ZrTaV4 (I212121)

ZrTaV4 was built from TaV2 (Fd-3m) by making a 2 + 2 superlattice of Ta and Zr (001) planes, then rearranging the Zr and Ta atoms into a pattern of space group I212121.

How was it computed?
Structure relaxed by PBEsol in our DFT code. Also run on that structure: the hybrid HSE06 (our DFT code). Relaxed separately: the machine-learned potential PET-OMAD-S.

Computing times, on virtual CPUs of a shared AMD EPYC server
Method | k-points | One run
PBEsol (our DFT code) | 5×5×5 | 2.3 min on 2 CPUs
r2SCAN (our DFT code) | 5×5×5 | 2.2 min on 2 CPUs
MS-B86bl (VASP) | 5×5×5 | not given
HSE06 (our DFT code) | 5×5×5 | 3.4 min on 16 CPUs
PET-OMAD-S | n/a | under 1 s on 1 CPU
PBEsol+DMFT (w2dynamics) | 6×6×6 | not given
One run is the wall time to compute the 24-atom cell from scratch, at fixed geometry with those k-points, plus any analysis of its bands, orbitals and charges, which differs between methods. DMFT's k-points and times are for primitive cells, which can have fewer atoms, and one run covers its bands and all the iterations of its loop.

HSE06 tends to make a metal's bands too wide and its moments too large, so a GGA is often nearer to measurement. The density of states is a broadened average over interpolated bands, and can be 20% or more from the value at the Fermi level itself. The k-mesh alone can make changes of about 3% in the density of states, so its trend here is hardly resolved.

Where are the atoms?
{"space_group": "I212121 (No. 24)", "abc_angstrom": [7.142, 7.147, 14.347], "angles": [90, 90, 90], "sites": [["V", "8d", 0.1289, 0.3712, 0.0637], ["V", "8d", 0.3748, 0.6152, 0.0672], ["V", "8d", 0.3806, 0.1249, 0.3092], ["V", "8d", 0.1271, 0.1302, 0.1892], ["Zr", "4b", 0.25, 0.0016, 0], ["Ta", "4a", 0.7465, 0, 0.25], ["Zr", "4c", 0, 0.25, 0.374], ["Ta", "4c", 0, 0.25, 0.8725]]}

What does the calculation predict?
Method | Formation energy (eV/atom) | Volume per atom (Å³) | Bulk modulus (GPa) | Density of states within 0.4 eV of E_F (states/eV per atom)
PBEsol | −0.020 | 15.26 | n/a | 1.46
HSE06 | n/a | n/a | n/a | 1.16
PET-OMAD-S | −0.013 | 15.25 | 149 | n/a

It has no band gap in PBEsol, and the states at the Fermi level are mainly V d. It has none in HSE06 either. Dynamical mean-field theory (PBEsol+DMFT in w2dynamics; U = 4.9 eV and J = 0.64 eV on V d) describes the paramagnet at 600 K. Such results depend on U and J. The paramagnet is a Fermi liquid. It has a mass enhancement of 1.2 and no large unscreened d moment.

What is known of its stability?
At 0 K, PET-OMAD-S finds no imaginary vibration at the zone centre.